Cu2ZnGeTe2Se2 (Fmm2)

This crystal was derived from Cu2ZnGeTe4 (I-42m) by replacing 50% of the Te by Se in an ordered pattern.

Method
r2SCAN: meta-GGA DFT (VASP), gave the structure
PBEsol: plane-wave DFT (GPAW), relaxed for itself
PET-MAD-S 1.6: machine-learned potential, relaxed for itself
vdW-DF3-opt2: plane-wave DFT (Quantum ESPRESSO), at the r2SCAN geometry

Computing times, on virtual CPUs of a shared Intel Xeon server
Method | k-points | One run
r2SCAN (VASP) | 8×8×8 | not given
r2SCAN (GPAW) | 8×8×8 | 8.3 min on 8 CPUs
PBEsol (GPAW) | 8×8×8 | 5.1 min on 4 CPUs
vdW-DF3-opt2 (Quantum ESPRESSO) | 8×8×8 | not given
HSE06 (VASP) | 8×8×8 | not given
PET-MAD-S 1.6 | n/a | under 1 s on 1 CPU
One run is the wall time to compute the 8-atom cell from scratch, at fixed geometry with those k-points, plus any analysis of its bands, orbitals and charges, which differs between methods. HSE06 (VASP) takes its exact exchange from every second k-point along each axis.

vdW-DF3-opt2 is a nonlocal van der Waals functional of the third generation, whose exchange and kernel were fitted together to molecular dimers. The density of states is a broadened average over interpolated bands, and can be 20% or more from the value at the Fermi level itself.

Properties
Method | Formation energy (eV/atom) | Volume per atom (Å³) | Bulk modulus (GPa) | Density of states within 0.4 eV of E_F (states/eV per atom)
r2SCAN | −0.314 | 24.45 | n/a | 0.14
PBEsol | −0.224 | 23.98 | n/a | 0.18
PET-MAD-S 1.6 | −0.323 | 24.48 | 57 | n/a
vdW-DF3-opt2 | n/a | n/a | n/a | 0.19

It has no band gap in r2SCAN, and the states at the Fermi level are mainly Cu d and Te p.

Stability
At 0 K, PET-MAD-S 1.6 finds no imaginary vibration in a supercell of 64 atoms. Its r2SCAN energy of mixing from Cu2ZnGeTe4 and Cu2ZnGeSe4 in the I-42m structure is +23 meV/atom.

Structure
data_Cu2ZnGeTe2Se2
_symmetry_space_group_name_H-M 'Fmm2'
_symmetry_Int_Tables_number 42
_cell_length_a 8.175
_cell_length_b 8.277
_cell_length_c 11.564
_cell_angle_alpha 90
_cell_angle_beta 90
_cell_angle_gamma 90
loop_
_atom_site_label
_atom_site_fract_x
_atom_site_fract_y
_atom_site_fract_z
Cu1 0.25 0.25 0.2391
Zn1 0 0 0.0109
Ge1 0 0 0.5071
Te1 0 0.25 0.37
Se1 0.2567 0 0.1319